Relaxed structures: PtZn

The amount of Pd in PtZn was varied, by putting it in place of one Pt atom in cells of 32, 16 and 8 atoms. In each cell the atoms and the lattice relaxed.

Pd substituting for Pt in PtZn (P4/mmm), 6.25% Pd, relaxed in PBE (VASP):
{"group": "I4/mmm", "cell": {"a": 8.157, "c": 14.043}, "sites": [["Pd", "2a", 0, 0, 0], ["Pt", "2b", 0, 0, 0.5], ["Pt", "4c", 0, 0.5, 0], ["Pt", "4d", 0, 0.5, 0.25], ["Pt", "4e", 0, 0, 0.2487], ["Pt", "8f", 0.25, 0.25, 0.25], ["Pt", "8h", 0.25, 0.25, 0], ["Zn", "16n", 0, 0.2497, 0.3749], ["Zn", "16n", 0, 0.2503, 0.1246]]}

Pd substituting for Pt in PtZn (P4/mmm), 12.5% Pd, relaxed in PBE (VASP):
{"group": "I4/mmm", "cell": {"a": 8.155, "c": 7.018}, "sites": [["Pd", "2a", 0, 0, 0], ["Pt", "2b", 0, 0, 0.5], ["Pt", "4c", 0, 0.5, 0], ["Pt", "8h", 0.25, 0.25, 0.5], ["Zn", "16n", 0, 0.25, 0.2493]]}

Pd substituting for Pt in PtZn (P4/mmm), 25% Pd, relaxed in PBE (VASP):
{"group": "I4/mmm", "cell": {"a": 5.782, "c": 6.972}, "sites": [["Pd", "2a", 0, 0, 0], ["Pt", "2b", 0, 0, 0.5], ["Pt", "4c", 0, 0.5, 0], ["Zn", "8f", 0.25, 0.25, 0.25]]}
